MgCdMn4S2Se4 (P1)

This crystal was derived from MgZn2SSe2 (Cm; itself made from ZnSe by substitution) by replacing 50% of the Mg by Cd in an ordered pattern, then replacing Zn by Mn.

Method
The geometry is from PBEsol (420 eV cutoff). Single-point runs followed with the hybrid HSE06.

Computing times, on virtual CPUs of a shared Intel Xeon server
Method | k-points | One run
PBEsol | 6×5×6 | 2.6 min on 8 CPUs
r2SCAN | 6×5×6 | 2.3 min on 8 CPUs
HSE06 | 3×3×3 | 2.7 min on 4 CPUs
PBEsol+DMFT (w2dynamics) | 6×6×6 | not given
One run is the wall time to compute the 12-atom cell from scratch, at fixed geometry with those k-points, plus any analysis of its bands, orbitals and charges, which differs between methods. DMFT's k-points and times are for primitive cells, which can have fewer atoms, and one run covers its bands and all the iterations of its loop.

The formation energy's elemental references include antiferromagnetic fcc Mn and the S8 molecule. Bulk MgCdMn4S2Se4 was computed with parallel spins. At its relaxed geometry under PBEsol, the lower of two antiparallel starts ends about 200 meV per magnetic atom lower, so the moment, gap and stability given are not the ground state's.

Structure
data_MgCdMn4S2Se4
_symmetry_space_group_name_H-M 'P1'
_symmetry_Int_Tables_number 1
_cell_length_a 7.075
_cell_length_b 7.075
_cell_length_c 7.077
_cell_angle_alpha 80.61
_cell_angle_beta 60.05
_cell_angle_gamma 70.87
loop_
_atom_site_label
_atom_site_fract_x
_atom_site_fract_y
_atom_site_fract_z
Cd1 0.9918 0.997 0.0095
Mg1 0.4883 0.4941 0.0123
S1 0.6963 0.8687 0.345
S2 0.2016 0.3708 0.3383
Mn1 0.342 0.0106 0.3351
Mn2 0.8409 0.5088 0.338
Mn3 0.6677 0.9962 0.6535
Mn4 0.17 0.4941 0.6518
Se1 0.387 0.877 0.0031
Se2 0.8759 0.3892 0.0033
Se3 0.5432 0.3727 0.6592
Se4 0.0453 0.8708 0.6509

Properties
Property | PBEsol | HSE06
Band gap (eV) | 0.19 | 1.95
Formation energy (eV/atom) | −0.479 | n/a
Spin moment per atom (μB) | 1.67 | 1.67
Volume per atom (Å³) | 24.17 | n/a

The PBEsol gap is so narrow that the bands may be crossed or inverted. r2SCAN in a DFT program disagrees on the formation energy, giving −1.024 eV/atom. The machine-learned potential MACE-MPA-0 disagrees on the formation energy, giving −0.634 eV/atom. Dynamical mean-field theory (PBEsol+DMFT in w2dynamics; U = 6 eV and J = 0.76 eV on Mn d; a static U of 3 eV on S p and 3 eV on Se p) describes the paramagnet at 600 K. Such results depend on U and J, and a gap is typically 0.6 eV off. The paramagnet is an insulator, whose gap is set by a wide band with few states. It has a gap of about 2.2 eV and unscreened d moments of up to 4.8 μB.

Stability
At 0 K, the machine-learned potential MACE-MPA-0 finds no imaginary vibration at the zone centre.